Relaxed structures: Y2PdAuAl4

In Y2PdAuAl4, every Au atom was replaced by Ni, Zn or Cd. Each began in the structure of Y2PdAuAl4, and the atoms and the lattice relaxed within its symmetry.

Y2PdNiAl4 (Amm2), relaxed in PBEsol:
{"group": "Amm2", "cell": {"a": 6.875, "b": 4.122, "c": 10.182}, "sites": [["Al", "4c", 0.2049, 0, 0.7269], ["Al", "4c", 0.3104, 0, 0.4233], ["Ni", "2b", 0.5, 0, 0.8616], ["Pd", "2a", 0, 0, 0.2882], ["Y", "2a", 0, 0, 0.0087], ["Y", "2b", 0.5, 0, 0.1378]]}

Y2PdZnAl4 (Amm2), relaxed in PBEsol:
{"group": "Amm2", "cell": {"a": 6.744, "b": 4.32, "c": 10.128}, "sites": [["Al", "4c", 0.1946, 0, 0.7061], ["Al", "4c", 0.3009, 0, 0.4409], ["Pd", "2a", 0, 0, 0.2823], ["Y", "2a", 0, 0, 0.9976], ["Y", "2b", 0.5, 0, 0.1547], ["Zn", "2b", 0.5, 0, 0.868]]}

Y2PdCdAl4 (Amm2), relaxed in PBEsol:
{"group": "Amm2", "cell": {"a": 6.762, "b": 4.435, "c": 10.297}, "sites": [["Al", "4c", 0.1898, 0, 0.7001], ["Al", "4c", 0.2927, 0, 0.4457], ["Cd", "2b", 0.5, 0, 0.8704], ["Pd", "2a", 0, 0, 0.2805], ["Y", "2a", 0, 0, 0.9953], ["Y", "2b", 0.5, 0, 0.1589]]}

Y2PdNiAl4 (Amm2), held on the lattice of Y2PdAuAl4, relaxed in r2SCAN:
{"group": "Amm2", "cell": {"a": 6.836, "b": 4.361, "c": 10.26}, "sites": [["Al", "4c", 0.2036, 0, 0.7276], ["Al", "4c", 0.3092, 0, 0.4233], ["Ni", "2b", 0.5, 0, 0.8651], ["Pd", "2a", 0, 0, 0.2844], ["Y", "2a", 0, 0, 0.006], ["Y", "2b", 0.5, 0, 0.1395]]}

Y2PdNiAl4 (Amm2), held on the lattice of Y2PdAuAl4, relaxed in PBEsol:
{"group": "Amm2", "cell": {"a": 6.78, "b": 4.344, "c": 10.181}, "sites": [["Al", "4c", 0.2043, 0, 0.7241], ["Al", "4c", 0.3081, 0, 0.4267], ["Ni", "2b", 0.5, 0, 0.8662], ["Pd", "2a", 0, 0, 0.2834], ["Y", "2a", 0, 0, 0.004], ["Y", "2b", 0.5, 0, 0.1414]]}
